Relaxed structures: BaIr

One point defect at a time was put into BaIr: Ba vacancy; Ir vacancy; C interstitial. The perfect cell has 32 atoms. Its lattice was held, and the atoms relaxed.

A neutral Ba vacancy in BaIr (P63/mmc), 32-atom cell, relaxed in r2SCAN:
{"group": "P-6m2", "cell": {"a": 10.74, "c": 9.689}, "sites": [["Ba", "1c", "1/3", "2/3", 0], ["Ba", "2i", "2/3", "1/3", 0.2417], ["Ba", "3j", 0.3235, 0.1617, 0], ["Ba", "3k", 0.3378, 0.1689, 0.5], ["Ba", "6n", 0.1763, 0.3526, 0.2715], ["Ir", "2g", 0, 0, 0.1252], ["Ir", "2g", 0, 0, 0.3752], ["Ir", "6n", 0.0011, 0.5006, 0.1251], ["Ir", "6n", 0.5068, 0.0137, 0.3748]]}

A neutral Ba vacancy in BaIr (P63/mmc), 32-atom cell, relaxed in PBEsol:
{"group": "P-6m2", "cell": {"a": 10.542, "c": 9.663}, "sites": [["Ba", "1e", "2/3", "1/3", 0], ["Ba", "2g", 0, 0, 0.2415], ["Ba", "3j", 0.1712, 0.3424, 0], ["Ba", "3k", 0.1645, 0.3289, 0.5], ["Ba", "6n", 0.509, 0.018, 0.2709], ["Ir", "2h", "1/3", "2/3", 0.1252], ["Ir", "2h", "1/3", "2/3", 0.3751], ["Ir", "6n", 0.3199, 0.1599, 0.3748], ["Ir", "6n", 0.3345, 0.1673, 0.1251]]}

A neutral Ir vacancy in BaIr (P63/mmc), 32-atom cell, relaxed in r2SCAN:
{"group": "P-3m1", "cell": {"a": 10.74, "c": 9.689}, "sites": [["Ba", "2d", "1/3", "2/3", 0.3791], ["Ba", "2d", "1/3", "2/3", 0.8778], ["Ba", "6i", 0.1662, 0.3325, 0.6262], ["Ba", "6i", 0.1663, 0.3325, 0.1277], ["Ir", "1b", 0, 0, 0.5], ["Ir", "2c", 0, 0, 0.2477], ["Ir", "3e", 0, 0.5, 0], ["Ir", "3f", 0, 0.5, 0.5], ["Ir", "6i", 0.0033, 0.5016, 0.2499]]}

A neutral Ir vacancy in BaIr (P63/mmc), 32-atom cell, relaxed in PBEsol:
{"group": "P-3m1", "cell": {"a": 10.542, "c": 9.663}, "sites": [["Ba", "2d", "1/3", "2/3", 0.3793], ["Ba", "2d", "1/3", "2/3", 0.8778], ["Ba", "6i", 0.1661, 0.3321, 0.1279], ["Ba", "6i", 0.1662, 0.3324, 0.6263], ["Ir", "1b", 0, 0, 0.5], ["Ir", "2c", 0, 0, 0.2475], ["Ir", "3e", 0, 0.5, 0], ["Ir", "3f", 0, 0.5, 0.5], ["Ir", "6i", 0.0036, 0.5018, 0.2499]]}

A neutral C interstitial in BaIr (P63/mmc), 32-atom cell, relaxed in r2SCAN:
{"group": "Amm2", "cell": {"a": 9.689, "b": 10.74, "c": 18.602}, "sites": [["Ba", "2a", 0, 0, 0.3394], ["Ba", "2a", 0, 0, 0.8337], ["Ba", "2b", 0.5, 0, 0.3321], ["Ba", "2b", 0.5, 0, 0.8323], ["Ba", "4c", 0.2439, 0, 0.6678], ["Ba", "4c", 0.2566, 0, 0.1701], ["Ba", "4d", 0, 0.2364, 0.0908], ["Ba", "4e", 0.5, 0.2474, 0.5826], ["Ba", "8f", 0.2511, 0.2464, 0.9173], ["C", "2a", 0, 0, 0.5763], ["Ir", "4c", 0.125, 0, 0.0011], ["Ir", "4c", 0.1364, 0, 0.5045], ["Ir", "4c", 0.3749, 0, 0.0021], ["Ir", "4c", 0.3785, 0, 0.4935], ["Ir", "8f", 0.125, 0.2465, 0.2546], ["Ir", "8f", 0.3749, 0.2485, 0.7491]]}

A neutral C interstitial in BaIr (P63/mmc), 32-atom cell, relaxed in PBEsol:
{"group": "Amm2", "cell": {"a": 9.663, "b": 10.542, "c": 18.26}, "sites": [["Ba", "2a", 0, 0, 0.3382], ["Ba", "2a", 0, 0, 0.8331], ["Ba", "2b", 0.5, 0, 0.3321], ["Ba", "2b", 0.5, 0, 0.8328], ["Ba", "4c", 0.2441, 0, 0.6682], ["Ba", "4c", 0.257, 0, 0.1699], ["Ba", "4d", 0, 0.2356, 0.0903], ["Ba", "4e", 0.5, 0.2471, 0.5829], ["Ba", "8f", 0.2514, 0.2465, 0.9173], ["C", "2a", 0, 0, 0.578], ["Ir", "4c", 0.125, 0, 0.0004], ["Ir", "4c", 0.1354, 0, 0.5041], ["Ir", "4c", 0.3749, 0, 0.0023], ["Ir", "4c", 0.3782, 0, 0.4941], ["Ir", "8f", 0.125, 0.2463, 0.2543], ["Ir", "8f", 0.375, 0.2486, 0.7494]]}
